Crystal record: Hg2Cd2S3Te (Cm)

Hg2Cd2S3Te was modelled from Hg2Zn2S3Te (Cm; itself made from ZnS by substitution) by replacing Zn by Cd.

How was it computed?
We optimised the atoms and lattice with plane-wave r2SCAN in VASP, keeping the symmetry. We then ran the hybrid HSE06 (VASP) on the result. For comparison we relaxed it with PBEsol (VASP) and the machine-learned potential SevenNet-l3i5.

Computing times, on virtual CPUs of a shared Intel Xeon server
Method | k-points | One run
r2SCAN (VASP) | 7×7×4 | not given
PBEsol (VASP) | 7×7×4 | not given
TM (VASP) | 7×7×4 | not given
SCAN (GPAW) | 7×7×4 | 6 min on 8 CPUs
HSE06 (VASP) | 4×4×2 | not given
HSE12s (VASP) | 4×4×2 | not given
SevenNet-l3i5 | n/a | under 1 s on 1 CPU
One run is the wall time to compute the 8-atom cell from scratch, at fixed geometry with those k-points, plus any analysis of its bands, orbitals and charges, which differs between methods.

Spin-orbit coupling is left out of the properties listed below, though the crystal holds Hg and Te. The formation energy's elemental references include the S8 molecule. Optical values are for the mean permittivity over polarisations, from direct transitions, broadened by 0.1 eV or more, and lack excitons, local fields and phonons. They have a k-mesh of their own (10×10×6), which can leave them a few per cent off. In tests on known crystals, the index and extinction at 193 nm were typically 0.1 off, and at times 0.6.

What does the calculation predict?
Property | Method and value
Band gap (eV) | r2SCAN gives 0.00, HSE06 gives 0.44, PBEsol gives 0.00
Formation energy (eV/atom) | r2SCAN gives −0.426, PBEsol gives −0.326, SevenNet-l3i5 gives −0.338
Volume per atom (Å³) | r2SCAN gives 28.03, PBEsol gives 27.29, SevenNet-l3i5 gives 28.91
Reflectance at 589 nm (%) | r2SCAN gives 25.0, PBEsol gives 28.0
Refractive index at 589 nm | r2SCAN gives 2.87, PBEsol gives 3.07
Extinction coefficient at 193 nm | r2SCAN gives 1.55, PBEsol gives 1.75
Bulk modulus (GPa) | SevenNet-l3i5 gives 46

It has no band gap in r2SCAN.

What is known of its stability?
At 0 K, SevenNet-l3i5 finds no imaginary vibration in a supercell of 64 atoms.

Where are the atoms?
The crystal is monoclinic (Cm). Its primitive cell in extended XYZ format, in Å:
8
Lattice="7.1143 -2.1524 -0.0157 7.1143 2.1524 -0.0157 -1.3097 0 7.3257" pbc="T T T"
S 2.63 0 0.512
S 9.001 0 4.023
S 12.943 0 2.28
Cd 0.107 0 0.198
Cd 6.512 0 3.497
Te 5.137 0 5.928
Hg 10.402 0 1.811
Hg 2.369 0 5.442